Relaxed structures: TiNbWAl9

One point defect at a time was put into TiNbWAl9: Al vacancy (next to 8 Al, 3 Ti and 1 W); Al vacancy (next to 8 Al, 1 Nb and 3 Ti); Al vacancy (next to 8 Al, 3 Nb and 1 Ti). The perfect cell has 36 atoms. Its lattice was held, and the atoms relaxed.

TiNbWAl9 (Cm), relaxed in r2SCAN:
{"group": "Cm", "cell": {"a": 9.275, "b": 3.806, "c": 11.396, "beta": 113.68}, "sites": [["Al", "2a", 0.0027, 0, 0.2486], ["Al", "2a", 0.1657, 0.5, 0.4158], ["Al", "2a", 0.1668, 0.5, 0.918], ["Al", "2a", 0.1708, 0.5, 0.1649], ["Al", "2a", 0.3307, 0, 0.5824], ["Al", "2a", 0.3335, 0, 0.8362], ["Al", "2a", 0.3362, 0, 0.0841], ["Al", "2a", 0.4953, 0.5, 0.499], ["Al", "2a", 0.4981, 0.5, 0.7509], ["Nb", "2a", 0.1636, 0.5, 0.6626], ["Ti", "2a", 0.0016, 0, 0.0026], ["W", "2a", 0.3349, 0, 0.3349]]}

TiNbWAl9 (Cm), relaxed in PBEsol:
{"group": "Cm", "cell": {"a": 9.27, "b": 3.798, "c": 11.382, "beta": 113.78}, "sites": [["Al", "2a", 0.0028, 0, 0.2486], ["Al", "2a", 0.1658, 0.5, 0.416], ["Al", "2a", 0.1666, 0.5, 0.918], ["Al", "2a", 0.1703, 0.5, 0.165], ["Al", "2a", 0.3308, 0, 0.5825], ["Al", "2a", 0.3336, 0, 0.8361], ["Al", "2a", 0.3362, 0, 0.0839], ["Al", "2a", 0.4958, 0.5, 0.499], ["Al", "2a", 0.4981, 0.5, 0.7509], ["Nb", "2a", 0.1637, 0.5, 0.6628], ["Ti", "2a", 0.0014, 0, 0.0025], ["W", "2a", 0.3349, 0, 0.3349]]}

A neutral Al vacancy (next to 8 Al, 3 Ti and 1 W) in TiNbWAl9 (Cm), 36-atom cell, relaxed in r2SCAN:
35
Lattice="4.6377 5.7089 -0.0165 -4.6377 5.7089 0.0165 4.614 0 10.4199" pbc="T T T"
Ti -0.039 3.769 0.021
Ti -4.618 5.709 0.026
Ti -0.039 7.649 0.021
Al 1.889 1.928 0.901
Al 1.889 9.489 0.901
Al 3.76 3.863 1.717
Al -0.794 5.709 1.706
Al 3.76 7.555 1.717
Al 1.169 3.942 2.511
Al 1.169 7.476 2.511
Al 5.771 5.709 2.592
W -1.549 3.817 3.497
W 3.109 5.709 3.538
W -1.549 7.601 3.497
Al 0.401 1.943 4.296
Al 0.387 5.709 4.336
Al 0.401 9.475 4.296
Al 2.351 3.799 5.2
Al -2.302 5.709 5.21
Al 2.351 7.619 5.2
Al -0.383 3.809 6.078
Al 4.266 5.709 6.05
Al -0.383 7.609 6.078
Nb 1.539 1.9 6.92
Nb 1.543 5.709 6.927
Nb 1.539 9.518 6.92
Al 3.472 3.787 7.833
Al -1.169 5.709 7.843
Al 3.472 7.631 7.833
Al 0.77 3.803 8.721
Al 0.77 7.615 8.721
Al 5.436 5.709 8.762
Al 7.291 3.865 9.589
Al 2.7 5.709 9.568
Al 7.291 7.553 9.589

A neutral Al vacancy (next to 8 Al, 3 Ti and 1 W) in TiNbWAl9 (Cm), 36-atom cell, relaxed in PBEsol:
35
Lattice="4.6352 5.697 -0.0132 -4.6352 5.697 0.0132 4.6189 0 10.4023" pbc="T T T"
Ti -0.048 3.75 0.018
Ti -4.602 5.697 0.017
Ti -0.048 7.644 0.018
Al 1.89 1.924 0.898
Al 1.89 9.47 0.898
Al 3.764 3.864 1.715
Al -0.784 5.697 1.693
Al 3.764 7.53 1.715
Al 1.177 3.947 2.492
Al 1.177 7.447 2.492
Al 5.773 5.697 2.589
W -1.542 3.809 3.485
W 3.111 5.697 3.537
W -1.542 7.585 3.485
Al 0.406 1.941 4.286
Al 0.39 5.697 4.329
Al 0.406 9.453 4.286
Al 2.351 3.789 5.191
Al -2.301 5.697 5.197
Al 2.351 7.605 5.191
Al 4.268 5.697 6.046
Al -0.378 3.8 6.066
Al -0.378 7.594 6.066
Nb 1.543 1.893 6.912
Nb 1.547 5.697 6.913
Nb 1.543 9.501 6.912
Al 3.472 3.774 7.824
Al -1.163 5.697 7.826
Al 3.472 7.62 7.824
Al 0.776 3.795 8.702
Al 0.776 7.599 8.702
Al 5.428 5.697 8.758
Al 2.703 5.697 9.55
Al 7.287 3.878 9.594
Al 7.287 7.516 9.594

A neutral Al vacancy (next to 8 Al, 1 Nb and 3 Ti) in TiNbWAl9 (Cm), 36-atom cell, relaxed in r2SCAN:
35
Lattice="4.6377 5.7089 -0.0165 -4.6377 5.7089 0.0165 4.614 0 10.4199" pbc="T T T"
Ti 0.023 3.778 0.025
Ti 4.61 5.709 0.023
Ti 0.023 7.64 0.025
Al -2.692 3.864 0.85
Al -2.692 7.554 0.85
Al 1.893 5.709 0.879
Al 3.808 3.801 1.713
Al -0.857 5.709 1.662
Al 3.808 7.617 1.713
Al 1.131 3.784 2.584
Al 5.777 5.709 2.578
Al 1.131 7.634 2.584
W 3.079 1.898 3.479
W 3.08 5.709 3.47
W 3.079 9.52 3.479
Al 0.381 1.9 4.343
Al 0.371 5.709 4.331
Al 0.381 9.518 4.343
Al 2.349 3.801 5.199
Al -2.28 5.709 5.228
Al 2.349 7.617 5.199
Al 4.244 1.923 6.091
Al 4.246 5.709 6.074
Al 4.244 9.495 6.091
Nb 1.531 1.9 6.923
Nb 1.517 5.709 6.868
Nb 1.531 9.518 6.923
Al -1.168 5.709 7.833
Al 3.443 3.887 7.879
Al 3.443 7.531 7.879
Al 0.82 3.861 8.724
Al 5.337 5.709 8.713
Al 0.82 7.556 8.724
Al 2.703 1.919 9.556
Al 2.703 9.499 9.556

A neutral Al vacancy (next to 8 Al, 1 Nb and 3 Ti) in TiNbWAl9 (Cm), 36-atom cell, relaxed in PBEsol:
35
Lattice="4.6352 5.697 -0.0132 -4.6352 5.697 0.0132 4.6189 0 10.4023" pbc="T T T"
Ti 0.034 3.754 0.024
Ti 4.592 5.697 0.03
Ti 0.034 7.64 0.024
Al -2.68 3.88 0.822
Al -2.68 7.514 0.822
Al 1.896 5.697 0.877
Al -0.84 5.697 1.646
Al 3.809 3.793 1.714
Al 3.809 7.601 1.714
Al 1.137 3.768 2.574
Al 5.776 5.697 2.577
Al 1.137 7.626 2.574
W 3.08 1.89 3.471
W -1.555 3.807 3.484
W 3.082 5.697 3.468
Al 0.383 1.896 4.337
Al 0.374 5.697 4.319
Al 0.383 9.498 4.337
Al 2.345 3.79 5.19
Al -2.28 5.697 5.218
Al 2.345 7.604 5.19
Al 4.242 1.922 6.088
Al 4.245 5.697 6.067
Al 4.242 9.472 6.088
Nb 1.519 5.697 6.85
Nb 1.532 1.897 6.917
Nb 1.532 9.497 6.917
Al -1.166 5.697 7.818
Al 3.44 3.895 7.884
Al 3.44 7.499 7.884
Al 0.825 3.866 8.708
Al 5.336 5.697 8.71
Al 0.825 7.528 8.708
Al 2.709 1.914 9.538
Al 2.709 9.48 9.538

A neutral Al vacancy (next to 8 Al, 3 Nb and 1 Ti) in TiNbWAl9 (Cm), 36-atom cell, relaxed in r2SCAN:
35
Lattice="4.6377 5.7089 -0.0165 -4.6377 5.7089 0.0165 4.614 0 10.4199" pbc="T T T"
Ti 0.007 3.803 0.009
Ti 0.007 7.614 0.009
Ti 4.656 5.709 0.056
Al 1.915 1.917 0.855
Al 1.919 5.709 0.852
Al 1.915 9.501 0.855
Al 3.808 3.797 1.711
Al -0.838 5.709 1.717
Al 3.808 7.621 1.711
Al 1.124 3.812 2.596
Al 5.77 5.709 2.615
Al 1.124 7.605 2.596
W 3.063 1.892 3.472
W 3.066 5.709 3.462
W 3.063 9.525 3.472
Al 0.367 1.941 4.37
Al 0.365 5.709 4.355
Al 0.367 9.476 4.37
Al 2.361 3.805 5.196
Al 2.361 7.613 5.196
Al -2.279 5.709 5.298
Al 4.264 5.709 6.066
Al -0.426 3.902 6.175
Al -0.426 7.516 6.175
Nb 1.507 1.95 6.915
Nb 1.602 5.709 6.909
Nb 1.507 9.468 6.915
Al 3.481 3.792 7.813
Al 3.481 7.626 7.813
Al 0.717 3.87 8.692
Al 5.479 5.709 8.668
Al 0.717 7.547 8.692
Al 2.722 1.834 9.484
Al 2.717 5.709 9.547
Al 2.722 9.584 9.484

A neutral Al vacancy (next to 8 Al, 3 Nb and 1 Ti) in TiNbWAl9 (Cm), 36-atom cell, relaxed in PBEsol:
35
Lattice="4.6352 5.697 -0.0132 -4.6352 5.697 0.0132 4.6189 0 10.4023" pbc="T T T"
Ti 0.01 3.795 0.004
Ti 0.01 7.599 0.004
Ti 4.656 5.697 0.065
Al 1.918 1.917 0.849
Al 1.918 9.477 0.849
Al 1.92 5.697 0.852
Al 3.812 3.787 1.71
Al -0.832 5.697 1.711
Al 3.812 7.607 1.71
Al 1.125 3.804 2.591
Al 5.769 5.697 2.613
Al 1.125 7.59 2.591
W 3.063 1.887 3.469
W 3.065 5.697 3.456
W 3.063 9.508 3.469
Al 0.366 5.697 4.347
Al 0.367 1.941 4.365
Al 0.367 9.453 4.365
Al 2.356 3.797 5.186
Al 2.356 7.597 5.186
Al -2.28 5.697 5.293
Al 4.265 5.697 6.056
Al -0.428 3.906 6.176
Al -0.428 7.488 6.176
Nb 1.505 1.952 6.903
Nb 1.608 5.697 6.895
Nb 1.505 9.442 6.903
Al 3.482 3.785 7.8
Al 3.482 7.609 7.8
Al 0.725 3.869 8.679
Al 5.486 5.697 8.65
Al 0.725 7.525 8.679
Al 2.736 1.814 9.453
Al 2.725 5.697 9.531
Al 2.736 9.58 9.453
